Relaxed structures: SnGe3

In SnGe3, a fraction x of the Ge atoms was replaced by Si. Every composition used one cell of 8 atoms with 6 of these sites, and the atoms and the lattice relaxed.

SnGe3 (Pmn21), relaxed in r2SCAN (our DFT code):
{"group": "Pmn2_1", "cell": {"a": 4.152, "b": 6.875, "c": 7.208}, "sites": [["Ge", "2a", 0, 0.18, 0.343], ["Ge", "2a", 0, 0.2929, 0.6659], ["Ge", "2a", 0, 0.8207, 0.3244], ["Sn", "2a", 0, 0.68, 0.6667]]}

SnGe3 (Pmn21), relaxed in vdW-DF3-opt2 (Quantum ESPRESSO):
{"group": "Pmn2_1", "cell": {"a": 4.173, "b": 6.906, "c": 7.246}, "sites": [["Ge", "2a", 0, 0.1799, 0.3431], ["Ge", "2a", 0, 0.2921, 0.6658], ["Ge", "2a", 0, 0.8206, 0.3244], ["Sn", "2a", 0, 0.6795, 0.6667]]}

SnGe3 (Pmn21), relaxed in HSE06 (our DFT code):
{"group": "Pmn2_1", "cell": {"a": 4.155, "b": 6.876, "c": 7.213}, "sites": [["Ge", "2a", 0, 0.1803, 0.3427], ["Ge", "2a", 0, 0.2934, 0.666], ["Ge", "2a", 0, 0.8204, 0.3246], ["Sn", "2a", 0, 0.6803, 0.6667]]}

SnSiGe2 (Pmn21), relaxed in r2SCAN (our DFT code):
{"group": "Pmn2_1", "cell": {"a": 4.094, "b": 6.806, "c": 7.117}, "sites": [["Ge", "2a", 0, 0.1813, 0.3464], ["Ge", "2a", 0, 0.819, 0.3212], ["Si", "2a", 0, 0.2901, 0.6657], ["Sn", "2a", 0, 0.6739, 0.6667]]}

SnSiGe2 (Pmn21), relaxed in PBEsol (our DFT code):
{"group": "Pmn2_1", "cell": {"a": 4.088, "b": 6.786, "c": 7.106}, "sites": [["Ge", "2a", 0, 0.1813, 0.3465], ["Ge", "2a", 0, 0.8185, 0.3212], ["Si", "2a", 0, 0.29, 0.6659], ["Sn", "2a", 0, 0.6735, 0.6665]]}

SnSiGe2 (Pmn21), relaxed in HSE06 (our DFT code):
{"group": "Pmn2_1", "cell": {"a": 4.097, "b": 6.802, "c": 7.121}, "sites": [["Ge", "2a", 0, 0.1817, 0.3462], ["Ge", "2a", 0, 0.8187, 0.3214], ["Si", "2a", 0, 0.2906, 0.6658], ["Sn", "2a", 0, 0.6741, 0.6666]]}

Sn2Si3Ge3 (Pm), relaxed in r2SCAN (our DFT code):
{"group": "Pm", "cell": {"a": 6.766, "b": 4.076, "c": 7.085, "beta": 90.0}, "sites": [["Ge", "1a", 0.2868, 0, 0.3341], ["Ge", "1a", 0.8229, 0, 0.6802], ["Ge", "1b", 0.8228, 0.5, 0.1524], ["Si", "1a", 0.1798, 0, 0.6573], ["Si", "1b", 0.1786, 0.5, 0.175], ["Si", "1b", 0.7084, 0.5, 0.834], ["Sn", "1a", 0.6788, 0, 0.3339], ["Sn", "1b", 0.3219, 0.5, 0.8332]]}

Sn2Si3Ge3 (Pm), relaxed in PBEsol (our DFT code):
{"group": "Pm", "cell": {"a": 6.746, "b": 4.069, "c": 7.071, "beta": 90.01}, "sites": [["Ge", "1a", 0.2866, 0, 0.3341], ["Ge", "1a", 0.8225, 0, 0.6803], ["Ge", "1b", 0.8229, 0.5, 0.1521], ["Si", "1a", 0.1799, 0, 0.6576], ["Si", "1b", 0.1792, 0.5, 0.1749], ["Si", "1b", 0.7082, 0.5, 0.8336], ["Sn", "1a", 0.6786, 0, 0.334], ["Sn", "1b", 0.3221, 0.5, 0.8333]]}

Sn2Si3Ge3 (Pm), relaxed in vdW-DF3-opt2 (Quantum ESPRESSO):
{"group": "Pm", "cell": {"a": 6.796, "b": 4.092, "c": 7.114, "beta": 90.01}, "sites": [["Ge", "1a", 0.2863, 0, 0.3342], ["Ge", "1a", 0.823, 0, 0.6801], ["Ge", "1b", 0.823, 0.5, 0.1523], ["Si", "1a", 0.1796, 0, 0.6573], ["Si", "1b", 0.1786, 0.5, 0.1751], ["Si", "1b", 0.7089, 0.5, 0.8338], ["Sn", "1a", 0.6781, 0, 0.334], ["Sn", "1b", 0.3225, 0.5, 0.8333]]}

Sn2Si3Ge3 (Pm), relaxed in HSE06 (our DFT code):
{"group": "Pm", "cell": {"a": 6.76, "b": 4.078, "c": 7.088, "beta": 90.0}, "sites": [["Ge", "1a", 0.2871, 0, 0.3341], ["Ge", "1a", 0.8226, 0, 0.68], ["Ge", "1b", 0.8226, 0.5, 0.1525], ["Si", "1a", 0.1802, 0, 0.6577], ["Si", "1b", 0.179, 0.5, 0.1748], ["Si", "1b", 0.7079, 0.5, 0.8338], ["Sn", "1a", 0.6791, 0, 0.3339], ["Sn", "1b", 0.3215, 0.5, 0.8332]]}

Sn2Si5Ge (Pm), relaxed in r2SCAN (our DFT code):
{"group": "Pm", "cell": {"a": 6.701, "b": 4.038, "c": 7.022, "beta": 90.03}, "sites": [["Ge", "1a", 0.2871, 0, 0.3341], ["Si", "1a", 0.1756, 0, 0.6575], ["Si", "1a", 0.8228, 0, 0.6806], ["Si", "1b", 0.1748, 0.5, 0.1751], ["Si", "1b", 0.7124, 0.5, 0.8337], ["Si", "1b", 0.8225, 0.5, 0.1516], ["Sn", "1a", 0.6826, 0, 0.3338], ["Sn", "1b", 0.3223, 0.5, 0.8336]]}

Sn2Si5Ge (Pm), relaxed in PBEsol (our DFT code):
{"group": "Pm", "cell": {"a": 6.678, "b": 4.028, "c": 7.003, "beta": 90.02}, "sites": [["Ge", "1a", 0.2869, 0, 0.3341], ["Si", "1a", 0.1755, 0, 0.6579], ["Si", "1a", 0.8223, 0, 0.6807], ["Si", "1b", 0.1751, 0.5, 0.1749], ["Si", "1b", 0.7125, 0.5, 0.8333], ["Si", "1b", 0.8225, 0.5, 0.1514], ["Sn", "1a", 0.6825, 0, 0.3339], ["Sn", "1b", 0.3227, 0.5, 0.8337]]}

Sn2Si5Ge (Pm), relaxed in HSE06 (our DFT code):
{"group": "Pm", "cell": {"a": 6.689, "b": 4.037, "c": 7.018, "beta": 90.02}, "sites": [["Ge", "1a", 0.2872, 0, 0.334], ["Si", "1a", 0.1758, 0, 0.658], ["Si", "1a", 0.8225, 0, 0.6805], ["Si", "1b", 0.1749, 0.5, 0.1747], ["Si", "1b", 0.7122, 0.5, 0.8336], ["Si", "1b", 0.8223, 0.5, 0.1517], ["Sn", "1a", 0.683, 0, 0.3338], ["Sn", "1b", 0.3221, 0.5, 0.8336]]}

SnSi3 (Pmn21), relaxed in r2SCAN (our DFT code):
{"group": "Pmn2_1", "cell": {"a": 4.015, "b": 6.675, "c": 6.984}, "sites": [["Si", "2a", 0, 0.1771, 0.347], ["Si", "2a", 0, 0.2862, 0.6661], ["Si", "2a", 0, 0.8233, 0.3207], ["Sn", "2a", 0, 0.6771, 0.6662]]}

SnSi3 (Pmn21), relaxed in PBEsol (our DFT code):
{"group": "Pmn2_1", "cell": {"a": 4.004, "b": 6.651, "c": 6.962}, "sites": [["Si", "2a", 0, 0.1771, 0.3469], ["Si", "2a", 0, 0.286, 0.6663], ["Si", "2a", 0, 0.8229, 0.3206], ["Sn", "2a", 0, 0.6768, 0.6661]]}

SnSi3 (Pmn21), relaxed in vdW-DF3-opt2 (Quantum ESPRESSO):
{"group": "Pmn2_1", "cell": {"a": 4.028, "b": 6.704, "c": 7.007}, "sites": [["Si", "2a", 0, 0.177, 0.3469], ["Si", "2a", 0, 0.2856, 0.6662], ["Si", "2a", 0, 0.8234, 0.3207], ["Sn", "2a", 0, 0.6763, 0.6662]]}

SnSi3 (Pmn21), relaxed in HSE06 (our DFT code):
{"group": "Pmn2_1", "cell": {"a": 4.012, "b": 6.661, "c": 6.978}, "sites": [["Si", "2a", 0, 0.1774, 0.3468], ["Si", "2a", 0, 0.2862, 0.6661], ["Si", "2a", 0, 0.8231, 0.3209], ["Sn", "2a", 0, 0.6773, 0.6662]]}
